Computed properties of C6H2Ga2Cl2O4 (P-1)

This crystal was modelled from C6H2B2Cl2O4 (P-1) by replacing B by Ga.

We optimised the atoms and lattice with plane-wave r2SCAN+D3(BJ) in our DFT code, keeping the symmetry. We then ran optB86b-vdW (VASP) on the result. For comparison we relaxed it with the hybrid HSE06+D3 (VASP) and rVV10 (our DFT code).

Computing times, on virtual CPUs of a shared AMD EPYC server
Method | k-points | One run
r2SCAN+D3(BJ) (our DFT code) | 7×5×5 | 98 s on 1 CPU
rVV10 (our DFT code) | 7×5×5 | 78 s on 1 CPU
optB86b-vdW (VASP) | 7×5×5 | not given
r2SCAN (our DFT code) | 7×5×5 | 87 s on 4 CPUs
HSE06+D3 (VASP) | 4×3×3 | not given
One run is the wall time to compute the 16-atom cell from scratch, at fixed geometry with those k-points, plus any analysis of its bands, orbitals and charges, which differs between methods. Semilocal runs correct the energies, forces and stresses of HSE06+D3 (VASP) for a coarse k-mesh, and a single run's time leaves them out.

An atom moved by 1.0 Å as the cell relaxed, so its bonds may not be those that it was built with. The cell's proportions changed by 25% as it relaxed. The formation energy's elemental references include diamond-cubic C. HSE06+D3 (VASP): In tests on layered crystals, this functional mostly had a layer's own lattice within 1%, but put the layers 2 to 3% too far apart. The HSE06+D3 k-mesh is coarse, which can put its gap about 0.05 eV off.

The crystal is triclinic (P-1). Its primitive cell in extended XYZ format, in Å:
16
Lattice="4.7184 0.0285 0.3838 -0.0544 6.1358 -0.2064 -1.3087 -2.1087 7.0519" pbc="T T T"
H 2.763 -0.891 5.831
H 0.592 4.947 1.399
Ga 0.398 2.927 5.993
Ga 2.957 1.128 1.236
C 2.333 1.146 6.378
C 1.022 2.91 0.851
C 2.734 2.227 7.197
C 0.622 1.829 0.032
C 2.953 -0.114 6.558
C 0.402 4.169 0.671
O 1.983 3.334 7.069
O 1.373 0.721 0.16
O 1.312 1.323 5.57
O 2.044 2.733 1.659
Cl -0.277 3.637 4.103
Cl 3.632 0.419 3.126

Method | Band gap (eV) | Formation energy (eV/atom) | Volume per atom (Å³)
r2SCAN+D3(BJ) | 1.57 | −0.730 | 12.83
HSE06+D3 | 2.39 | n/a | 13.24
rVV10 | 0.92 | −0.718 | 13.03
optB86b-vdW | 1.34 | n/a | n/a

In r2SCAN+D3(BJ) the gap is indirect; the valence edge is mainly C p and O p.